Relaxed structures: HfNiSn

In HfNiSn, a fraction x of the Hf atoms was replaced by Ti. Every composition used one cell of 12 atoms with 4 of these sites, and the atoms and the lattice relaxed.

HfTiNi2Sn2 (P-4m2), relaxed in PBEsol (VASP):
{"group": "P-4m2", "cell": {"a": 4.213, "c": 5.957}, "sites": [["Hf", "1c", 0.5, 0.5, 0.5], ["Ni", "2g", 0, 0.5, 0.2444], ["Sn", "1b", 0.5, 0.5, 0], ["Sn", "1d", 0, 0, 0.5], ["Ti", "1a", 0, 0, 0]]}

HfTiNi2Sn2 (P-4m2), relaxed in LDA (Quantum ESPRESSO):
{"group": "P-4m2", "cell": {"a": 4.179, "c": 5.91}, "sites": [["Hf", "1c", 0.5, 0.5, 0.5], ["Ni", "2g", 0, 0.5, 0.2435], ["Sn", "1b", 0.5, 0.5, 0], ["Sn", "1d", 0, 0, 0.5], ["Ti", "1a", 0, 0, 0]]}

TiNiSn (F-43m), relaxed in LDA (Quantum ESPRESSO):
{"group": "F-43m", "cell": {"a": 5.811}, "sites": [["Ni", "4d", 0.25, 0.25, 0.75], ["Sn", "4b", 0, 0, 0.5], ["Ti", "4a", 0, 0, 0]]}
